Relaxed structures: AgCuAl2Se4

The Cu and Ag atoms of AgCuAl2Se4 were arranged in different patterns on the sites that they share. All patterns used one cell of 16 atoms with 4 of these sites, and the atoms and the lattice relaxed.

AgCuAl2Se4 (I-42m), relaxed in HSE06:
{"group": "I-42m", "cell": {"a": 5.591, "c": 11.913}, "sites": [["Ag", "2b", 0, 0, 0.5], ["Al", "4d", 0, 0.5, 0.25], ["Cu", "2a", 0, 0, 0], ["Se", "8i", 0.2359, 0.2359, 0.1334]]}

AgCuAl2Se4 (I-42m), relaxed in r2SCAN+D4:
{"group": "I-42m", "cell": {"a": 5.574, "c": 11.718}, "sites": [["Ag", "2a", 0, 0, 0], ["Al", "4d", 0, 0.5, 0.25], ["Cu", "2b", 0, 0, 0.5], ["Se", "8i", 0.2345, 0.2345, 0.6318]]}

AgCuAl2Se4 (Pmm2), relaxed in HSE06:
{"group": "Pmm2", "cell": {"a": 3.933, "b": 7.921, "c": 5.975}, "sites": [["Ag", "1b", 0, 0.5, 0.0115], ["Al", "2h", 0.5, 0.2432, 0.5001], ["Cu", "1a", 0, 0, 0.9916], ["Se", "1c", 0.5, 0, 0.7505], ["Se", "1d", 0.5, 0.5, 0.7143], ["Se", "2g", 0, 0.2325, 0.2659]]}

AgCuAl2Se4 (Pmm2), relaxed in PBEsol (doubtful: it relaxed to a cell whose proportions differ from the given one's by over 8%):
{"group": "Pmm2", "cell": {"a": 3.924, "b": 7.921, "c": 5.816}, "sites": [["Ag", "1b", 0, 0.5, 0.0146], ["Al", "2h", 0.5, 0.2431, 0.5001], ["Cu", "1a", 0, 0, 0.9901], ["Se", "1c", 0.5, 0, 0.7593], ["Se", "1d", 0.5, 0.5, 0.721], ["Se", "2g", 0, 0.231, 0.2573]]}

AgCuAl2Se4 (Pmm2), relaxed in r2SCAN:
{"group": "Pmm2", "cell": {"a": 3.928, "b": 7.931, "c": 5.911}, "sites": [["Ag", "1b", 0, 0.5, 0.0133], ["Al", "2h", 0.5, 0.2427, 0.5002], ["Cu", "1a", 0, 0, 0.9911], ["Se", "1c", 0.5, 0, 0.755], ["Se", "1d", 0.5, 0.5, 0.7144], ["Se", "2g", 0, 0.2309, 0.2629]]}

AgCuAl2Se4 (Pmm2), relaxed in r2SCAN+D4:
{"group": "Pmm2", "cell": {"a": 3.912, "b": 7.902, "c": 5.885}, "sites": [["Ag", "1b", 0, 0.5, 0.0137], ["Al", "2h", 0.5, 0.2427, 0.5002], ["Cu", "1a", 0, 0, 0.9909], ["Se", "1c", 0.5, 0, 0.7554], ["Se", "1d", 0.5, 0.5, 0.7148], ["Se", "2g", 0, 0.2308, 0.2624]]}

AgCuAl2Se4 (Amm2), relaxed in HSE06:
{"group": "Amm2", "cell": {"a": 3.937, "b": 7.918, "c": 11.974}, "sites": [["Ag", "2a", 0, 0, 0.007], ["Al", "4e", 0.5, 0.2487, 0.7499], ["Cu", "2a", 0, 0, 0.4944], ["Se", "2b", 0.5, 0, 0.3694], ["Se", "2b", 0.5, 0, 0.8633], ["Se", "4d", 0, 0.2354, 0.6331]]}

AgCuAl2Se4 (Amm2), relaxed in r2SCAN+D4:
{"group": "Amm2", "cell": {"a": 3.917, "b": 7.9, "c": 11.786}, "sites": [["Ag", "2a", 0, 0, 0.0084], ["Al", "4e", 0.5, 0.2486, 0.7498], ["Cu", "2a", 0, 0, 0.4939], ["Se", "2b", 0.5, 0, 0.3715], ["Se", "2b", 0.5, 0, 0.8642], ["Se", "4d", 0, 0.2334, 0.6313]]}
